Computed properties of Cs4Na2Li2TeSe3 (Fmm2)

This crystal was modelled from Cs2NaLiTe2 (P-4m2) by replacing 75% of the Te by Se in an ordered pattern.

Method
Our DFT code relaxed the cell in r2SCAN, with our DFT code's soft PAW datasets, plane waves to 500 eV, Gaussian smearing of 0.02 eV. That geometry also served for the hybrid HSE06 (VASP) and the hybrid DD-PBE0+SOC (our DFT code). A copy was also relaxed with PBEsol (our DFT code).

Computing times, on virtual CPUs of a shared AMD EPYC server
Method | k-points | One run
r2SCAN (our DFT code) | 4×4×4 | 1.7 min on 1 CPU
PBEsol (our DFT code) | 4×4×4 | 79 s on 1 CPU
r2SCAN+D3(BJ) (our DFT code) | 4×4×4 | 59 s on 1 CPU
HSE06 (VASP) | 2×2×2 | not given
DD-PBE0+SOC (our DFT code) | 2×2×2 | 1.8 min on 4 CPUs
One run is the wall time to compute the 12-atom cell from scratch, at fixed geometry with those k-points, plus any analysis of its bands, orbitals and charges, which differs between methods. One run of DD-PBE0+SOC (our DFT code) leaves out the run for its permittivity.

DD-PBE0 is a dielectric-dependent global hybrid on PBE, whose share of exact exchange is 1/ε∞. By the cell's electronic permittivity in r2SCAN, 1/ε∞ is 25.5%.

Structure
data_Cs4Na2Li2TeSe3
_symmetry_space_group_name_H-M 'Fmm2'
_symmetry_Int_Tables_number 42
_cell_length_a 9.887
_cell_length_b 9.97
_cell_length_c 16.262
_cell_angle_alpha 90
_cell_angle_beta 90
_cell_angle_gamma 90
loop_
_atom_site_label
_atom_site_fract_x
_atom_site_fract_y
_atom_site_fract_z
Li1 0.2408 0 0.249
Na1 0 0.2426 0.2463
Se1 0.25 0.25 0.1579
Se2 0 0 0.3386
Te1 0 0 0.8435
Cs1 0.25 0.25 0.4251
Cs2 0 0 0.5799
Cs3 0 0 0.0816

Stability
At 0 K, r2SCAN finds no imaginary vibration at the zone centre. Its r2SCAN energy of mixing from Cs2NaLiTe2 and Cs2NaLiSe2 in the P-4m2 structure is +9 meV/atom.

Properties
Band gap (eV): r2SCAN gives 2.78, HSE06 gives 3.07, PBEsol gives 2.23, DD-PBE0+SOC gives 3.58
Formation energy (eV/atom): r2SCAN gives −1.301, PBEsol gives −1.107
Volume per atom (Å³): r2SCAN gives 33.40, PBEsol gives 32.09
Mean static permittivity: r2SCAN gives 11.8, PBEsol gives 11.4
Bulk modulus (GPa): PBEsol gives 19
Harmonic-mean electron mass (m_e): r2SCAN gives 0.278, PBEsol gives 0.242

In r2SCAN the gap is indirect; the valence edge is mainly Se p and Te p.